Crystal record: Hf5FeZn4 (P4/mmm)

This crystal was derived from Zr5FeZn4 (P4/mmm) by replacing Zr by Hf.

Method
We optimised the atoms and lattice with plane-wave PBEsol in VASP, keeping the symmetry. We then ran the hybrid HSE06 (our DFT code) on the result. For comparison we relaxed it with the machine-learned potential SevenNet-l3i5.

Computing times, on virtual CPUs of a shared AMD EPYC server
Method | k-points | One run
PBEsol (VASP) | 10×10×2 | not given
mBEEF (VASP) | 10×10×2 | not given
r2SCAN (our DFT code) | 10×10×2 | 71 s on 2 CPUs
HSE06 (our DFT code) | 10×10×2 | 65 s on 16 CPUs
SevenNet-l3i5 | n/a | under 1 s on 1 CPU
PBEsol+DMFT (w2dynamics) | 12×12×2 | not given
One run is the wall time to compute the 10-atom cell from scratch, at fixed geometry with those k-points, plus any analysis of its bands, orbitals and charges, which differs between methods. DMFT's k-points and times are for primitive cells, which can have fewer atoms, and one run covers its bands and all the iterations of its loop.

The anisotropy is the energy with the spins across an axis, as a mean over such directions, less that with them along it. Here that axis is the crystal's main axis of symmetry. It is the spin-orbit part alone, with no dipolar or shape energy, for a perfectly ordered crystal at 0 K, from the magnetic force theorem on a finer k-mesh than the one listed (in the first method, 20×20×4). In tests on 17 metals, PBEsol gave the measured sign for 16, but came within a factor of two for only 10. HSE06 tends to make a metal's bands too wide and its moments too large, so a GGA is often nearer to measurement. The spins were started parallel, and another order may lie lower.

Properties
Property | Method and value
Formation energy (eV/atom) | PBEsol gives −0.244, SevenNet-l3i5 gives −0.264
Spin moment per atom (μB) | PBEsol gives 0.05, HSE06 gives 0.05
Volume per atom (Å³) | PBEsol gives 16.80, SevenNet-l3i5 gives 17.56
Magnetocrystalline anisotropy (positive for an easy axis), in meV/atom | PBEsol gives 0.017

It has no band gap in PBEsol. It has none in HSE06 either. r2SCAN in our DFT code disagrees on the magnetocrystalline anisotropy (positive for an easy axis), giving 0.090 meV/atom. Dynamical mean-field theory (PBEsol+DMFT in w2dynamics; U = 6.6 eV and J = 0.82 eV on Fe d) describes the paramagnet at 600 K. Such results depend on U and J. The paramagnet is a Fermi liquid. It has a mass enhancement of 1.3 and no large unscreened d moment.

Stability
At 0 K, PBEsol in our DFT code finds no imaginary vibration at the zone centre, though SevenNet-l3i5 finds almost no stiffness against one strain.

Structure
Tetragonal, P4/mmm (No. 123), with a = 3.207 Å, c = 16.336 Å
Fe 1d (1/2, 1/2, 1/2)
Zn 2h (1/2, 1/2, 0.1017), 2h (1/2, 1/2, 0.3054)
Hf 1a (0, 0, 0), 2g (0, 0, 0.2040), 2g (0, 0, 0.4089)